Relaxed structures: La2RuAlO6

In La2RuAlO6, every La atom was replaced by Sc, Ce or Bi. Each began in the structure of La2RuAlO6, and the atoms and the lattice relaxed within its symmetry.

Sc2RuAlO6 (P4/mmm), unstable to distortion according to a learned potential, relaxed in PBEsol (VASP):
{"group": "P4/mmm", "cell": {"a": 3.717, "c": 7.518}, "sites": [["Al", "1a", 0, 0, 0], ["O", "2e", 0, 0.5, 0.5], ["O", "2f", 0, 0.5, 0], ["O", "2g", 0, 0, 0.2399], ["Ru", "1b", 0, 0, 0.5], ["Sc", "2h", 0.5, 0.5, 0.223]]}

Bi2RuAlO6 (P4/mmm), spin-polarized, unstable to distortion according to a learned potential, relaxed in PBEsol (VASP):
{"group": "P4/mmm", "cell": {"a": 3.839, "c": 7.742}, "sites": [["Al", "1a", 0, 0, 0], ["Bi", "2h", 0.5, 0.5, 0.2383], ["O", "2e", 0, 0.5, 0.5], ["O", "2f", 0, 0.5, 0], ["O", "2g", 0, 0, 0.2415], ["Ru", "1b", 0, 0, 0.5]]}
